Relaxed structures: SnGeSi4

In SnGeSi4, every Si atom was replaced by C or Pb. Each began in the structure of SnGeSi4, and the atoms and the lattice relaxed within its symmetry.

SnGeSi4 (P3m1), relaxed in LDA (CP2K):
{"group": "P3m1", "cell": {"a": 3.957, "c": 19.402}, "sites": [["Ge", "1a", 0, 0, 0.3808], ["Ge", "1b", "1/3", "2/3", 0.4225], ["Si", "1a", 0, 0, 0.8834], ["Si", "1b", "1/3", "2/3", 0.0407], ["Si", "1b", "1/3", "2/3", 0.545], ["Si", "1b", "1/3", "2/3", 0.9203], ["Si", "1c", "2/3", "1/3", 0.0777], ["Si", "1c", "2/3", "1/3", 0.1974], ["Si", "1c", "2/3", "1/3", 0.582], ["Si", "1c", "2/3", "1/3", 0.7017], ["Sn", "1a", 0, 0, 0.2471], ["Sn", "1a", 0, 0, 0.7516]]}

SnGeC4 (P3m1), unstable to distortion according to a learned potential, relaxed in r2SCAN (VASP):
{"group": "P3m1", "cell": {"a": 2.723, "c": 20.769}, "sites": [["C", "1a", 0, 0, 0.9097], ["C", "1b", "1/3", "2/3", 0.0066], ["C", "1b", "1/3", "2/3", 0.6017], ["C", "1b", "1/3", "2/3", 0.9322], ["C", "1c", "2/3", "1/3", 0.0328], ["C", "1c", "2/3", "1/3", 0.1028], ["C", "1c", "2/3", "1/3", 0.626], ["C", "1c", "2/3", "1/3", 0.6966], ["Ge", "1a", 0, 0, 0.3486], ["Ge", "1b", "1/3", "2/3", 0.5007], ["Sn", "1a", 0, 0, 0.1955], ["Sn", "1a", 0, 0, 0.7969]]}

SnGeC4 (P3m1), unstable to distortion according to a learned potential, relaxed in PBEsol (VASP):
{"group": "P3m1", "cell": {"a": 2.711, "c": 20.441}, "sites": [["C", "1a", 0, 0, 0.9098], ["C", "1b", "1/3", "2/3", 0.0076], ["C", "1b", "1/3", "2/3", 0.5998], ["C", "1b", "1/3", "2/3", 0.9316], ["C", "1c", "2/3", "1/3", 0.0337], ["C", "1c", "2/3", "1/3", 0.1051], ["C", "1c", "2/3", "1/3", 0.6236], ["C", "1c", "2/3", "1/3", 0.6958], ["Ge", "1a", 0, 0, 0.3528], ["Ge", "1b", "1/3", "2/3", 0.497], ["Sn", "1a", 0, 0, 0.1986], ["Sn", "1a", 0, 0, 0.7947]]}

SnGeC4 (P3m1), unstable to distortion according to a learned potential, relaxed in LDA (CP2K):
{"group": "P3m1", "cell": {"a": 2.684, "c": 20.284}, "sites": [["C", "1a", 0, 0, 0.91], ["C", "1b", "1/3", "2/3", 0.0081], ["C", "1b", "1/3", "2/3", 0.5991], ["C", "1b", "1/3", "2/3", 0.9322], ["C", "1c", "2/3", "1/3", 0.0344], ["C", "1c", "2/3", "1/3", 0.1058], ["C", "1c", "2/3", "1/3", 0.623], ["C", "1c", "2/3", "1/3", 0.695], ["Ge", "1a", 0, 0, 0.3514], ["Ge", "1b", "1/3", "2/3", 0.4965], ["Sn", "1a", 0, 0, 0.198], ["Sn", "1a", 0, 0, 0.7965]]}

SnGePb4 (P3m1), unstable to distortion according to a learned potential, relaxed in r2SCAN (VASP):
{"group": "P3m1", "cell": {"a": 4.714, "c": 23.396}, "sites": [["Ge", "1a", 0, 0, 0.383], ["Ge", "1b", "1/3", "2/3", 0.4036], ["Pb", "1a", 0, 0, 0.8688], ["Pb", "1b", "1/3", "2/3", 0.0465], ["Pb", "1b", "1/3", "2/3", 0.5211], ["Pb", "1b", "1/3", "2/3", 0.9192], ["Pb", "1c", "2/3", "1/3", 0.0968], ["Pb", "1c", "2/3", "1/3", 0.2245], ["Pb", "1c", "2/3", "1/3", 0.5728], ["Pb", "1c", "2/3", "1/3", 0.7005], ["Sn", "1a", 0, 0, 0.2687], ["Sn", "1a", 0, 0, 0.7445]]}

SnGePb4 (P3m1), unstable to distortion according to a learned potential, relaxed in PBEsol (VASP):
{"group": "P3m1", "cell": {"a": 4.69, "c": 23.242}, "sites": [["Ge", "1a", 0, 0, 0.3843], ["Ge", "1b", "1/3", "2/3", 0.4022], ["Pb", "1a", 0, 0, 0.8687], ["Pb", "1b", "1/3", "2/3", 0.0466], ["Pb", "1b", "1/3", "2/3", 0.5202], ["Pb", "1b", "1/3", "2/3", 0.9193], ["Pb", "1c", "2/3", "1/3", 0.0972], ["Pb", "1c", "2/3", "1/3", 0.225], ["Pb", "1c", "2/3", "1/3", 0.5725], ["Pb", "1c", "2/3", "1/3", 0.7004], ["Sn", "1a", 0, 0, 0.2695], ["Sn", "1a", 0, 0, 0.7442]]}

SnGePb4 (P3m1), unstable to distortion according to a learned potential, relaxed in LDA (CP2K):
{"group": "P3m1", "cell": {"a": 4.575, "c": 22.476}, "sites": [["Ge", "1a", 0, 0, 0.3827], ["Ge", "1b", "1/3", "2/3", 0.4055], ["Pb", "1a", 0, 0, 0.8708], ["Pb", "1b", "1/3", "2/3", 0.0463], ["Pb", "1b", "1/3", "2/3", 0.5247], ["Pb", "1b", "1/3", "2/3", 0.9186], ["Pb", "1c", "2/3", "1/3", 0.094], ["Pb", "1c", "2/3", "1/3", 0.222], ["Pb", "1c", "2/3", "1/3", 0.5733], ["Pb", "1c", "2/3", "1/3", 0.7013], ["Sn", "1a", 0, 0, 0.2658], ["Sn", "1a", 0, 0, 0.7451]]}
